Monoclinic Zr2Sn2S5Se3 from first principles

The starting structure is that of ZrS2 (P-3m1), with 1/2 of the Zr replaced by Sn and 3/8 of the S replaced by Se in one ordered arrangement.

Method
PBE+D3(BJ): plane-wave DFT (GPAW), gave the structure
PET-OMAD-S+D3(BJ): machine-learned potential, relaxed for itself

Computing times, on virtual CPUs of a shared server
Method | k-points | One run
PBE+D3(BJ) (GPAW) | 4×4×4 | 2 min on 8 CPUs
PET-OMAD-S+D3(BJ) | n/a | under 1 s on 1 CPU
One run is the wall time to compute the 12-atom cell from scratch, at fixed geometry with those k-points, plus any analysis of its bands, orbitals and charges, which differs between methods.

The formation energy's elemental references include the S8 molecule.

Properties
Formation energy (eV/atom): PBE+D3(BJ) gives −0.956, PET-OMAD-S+D3(BJ) gives −0.965
Volume per atom (Å³): PBE+D3(BJ) gives 23.40, PET-OMAD-S+D3(BJ) gives 21.90
Bulk modulus (GPa): PET-OMAD-S+D3(BJ) gives 44

It has no band gap in PBE+D3(BJ).

Stability
At 0 K, PET-OMAD-S+D3(BJ) finds no imaginary vibration in a supercell of 48 atoms.

Structure
The crystal is monoclinic (Pm). Its primitive cell in extended XYZ format, in Å:
12
Lattice="5.874 0 0.1089 0 7.3641 0 0.1181 0 6.4939" pbc="T T T"
S 1.508 0 5.323
S 4.446 5.516 4.422
S 1.588 3.682 5.347
S 4.446 1.848 4.422
S 4.428 0 1.14
Se 1.645 1.824 2.233
Se 1.645 5.54 2.233
Se 4.328 3.682 1.137
Zr 5.721 0 3.326
Zr 5.871 3.682 3.461
Sn 0.104 5.535 0.04
Sn 0.104 1.829 0.04

Sn has 4 S at 2.54 to 2.77 and 2 Se at 2.67 to 2.68 Å.